Relaxed structures: KLuAg8Sb4

Hydrostatic pressure was applied to KLuAg8Sb4. The atoms and the lattice relaxed at each pressure.

KLuAg8Sb4 (C2/m), at 1.5 GPa, relaxed in PBE:
{"group": "C2/m", "cell": {"a": 16.608, "b": 4.576, "c": 8.496, "beta": 105.48}, "sites": [["Ag", "4i", 0.1527, 0.5, 0.2252], ["Ag", "4i", 0.1559, 0, 0.7237], ["Ag", "4i", 0.2128, 0, 0.0713], ["Ag", "4i", 0.2178, 0.5, 0.5792], ["K", "2a", 0, 0, 0], ["Lu", "2d", 0, 0.5, 0.5], ["Sb", "4i", 0.1035, 0, 0.3874], ["Sb", "4i", 0.1106, 0.5, 0.8691]]}

KLuAg8Sb4 (C2/m), at 3 GPa, relaxed in PBE:
{"group": "C2/m", "cell": {"a": 16.378, "b": 4.558, "c": 8.434, "beta": 105.3}, "sites": [["Ag", "4i", 0.1519, 0.5, 0.2244], ["Ag", "4i", 0.1547, 0, 0.723], ["Ag", "4i", 0.2127, 0, 0.0714], ["Ag", "4i", 0.2171, 0.5, 0.5788], ["K", "2a", 0, 0, 0], ["Lu", "2d", 0, 0.5, 0.5], ["Sb", "4i", 0.1026, 0, 0.3856], ["Sb", "4i", 0.1089, 0.5, 0.8686]]}

KLuAg8Sb4 (C2/m), at 4.5 GPa, relaxed in PBE:
{"group": "C2/m", "cell": {"a": 16.175, "b": 4.543, "c": 8.375, "beta": 105.07}, "sites": [["Ag", "4i", 0.1512, 0.5, 0.2237], ["Ag", "4i", 0.1539, 0, 0.7224], ["Ag", "4i", 0.2127, 0, 0.0714], ["Ag", "4i", 0.2166, 0.5, 0.5784], ["K", "2a", 0, 0, 0], ["Lu", "2d", 0, 0.5, 0.5], ["Sb", "4i", 0.1018, 0, 0.384], ["Sb", "4i", 0.1075, 0.5, 0.8681]]}

KLuAg8Sb4 (C2/m), at 6 GPa, relaxed in PBE:
{"group": "C2/m", "cell": {"a": 15.993, "b": 4.53, "c": 8.322, "beta": 104.86}, "sites": [["Ag", "4i", 0.1505, 0.5, 0.2231], ["Ag", "4i", 0.1532, 0, 0.722], ["Ag", "4i", 0.2126, 0, 0.0715], ["Ag", "4i", 0.2162, 0.5, 0.578], ["K", "2a", 0, 0, 0], ["Lu", "2d", 0, 0.5, 0.5], ["Sb", "4i", 0.1012, 0, 0.3826], ["Sb", "4i", 0.1062, 0.5, 0.8677]]}
